Hexagonal YZrCu2Ga2 from first principles

The starting structure is a calculated one from the Open Quantum Materials Database.

How was it computed?
Our DFT code relaxed the cell in r2SCAN, with our DFT code's soft PAW datasets, plane waves to 500 eV, Gaussian smearing of 0.1 eV. A copy was also relaxed with the hybrid HSE06 (our DFT code).

Computing times, on virtual CPUs of a shared Intel Xeon server
Method | k-points | One run
r2SCAN (our DFT code) | 10×10×5 | 3.8 min on 1 CPU
r2SCAN-L (VASP) | 10×10×5 | not given
r2SCAN+D3(BJ)+SOC (our DFT code) | 10×10×5 | 4.1 min on 2 CPUs
HSE06 (our DFT code) | 8×8×4 | 2.3 min on 6 CPUs
One run is the wall time to compute the 6-atom cell from scratch, at fixed geometry with those k-points, plus any analysis of its bands, orbitals and charges, which differs between methods.

The plasma energy is the unscreened one, from the bands' slopes on the Fermi surface, which was sampled on a fine grid of its own, and not on the k-mesh. It is not the plasmon's energy, which is shifted by transitions between bands. Among metals that have been measured, Drude fits to optical data mostly come within 10% of such values for simple and noble metals. They are up to about 40% lower for transition metals and their compounds, and lower still for strongly correlated ones. The mean over directions is a root mean square. The product ρλ of resistivity and mean free path follows from the Fermi surface alone, which was sampled on a fine grid of its own, and not on the k-mesh. It assumes one mean free path λ for all electrons, and gives neither ρ nor λ by itself. The smaller it is, the less resistivity a thin film's or wire's surfaces add. As a guide to real films it is rough: among metals that have been measured, fits to resistivity against thickness match it for some, and are larger for most, at times tenfold. The mean over directions is a harmonic one, and can be far from the value in any one direction: here the values in the basal plane and along c differ by a factor of up to 1.7. HSE06 tends to make a metal's bands too wide and its moments too large, so a GGA is often nearer to measurement.

Where are the atoms?
{"space_group": "P-6m2 (No. 187)", "abc_angstrom": [4.228, 4.228, 6.942], "angles": [90, 90, 120], "sites": [["Cu", "2h", 0.3333, 0.6667, 0.3022], ["Ga", "2i", 0.6667, 0.3333, 0.2651], ["Y", "1a", 0, 0, 0], ["Zr", "1b", 0, 0, 0.5]]}

What is known of its stability?
At 0 K, PBEsol in our DFT code finds an imaginary vibration in a supercell of 192 atoms, which may only come from too few k-points.

What does the calculation predict?
Method | Formation energy (eV/atom) | Volume per atom (Å³) | Drude plasma energy (mean over directions), in eV | Resistivity times mean free path, ρλ (mean over directions), in 10⁻¹⁶ Ω m²
r2SCAN | −0.551 | 17.91 | 3.15 | 13.8
HSE06 | −0.537 | 18.13 | n/a | n/a

It has no band gap in r2SCAN. It has none in HSE06 either.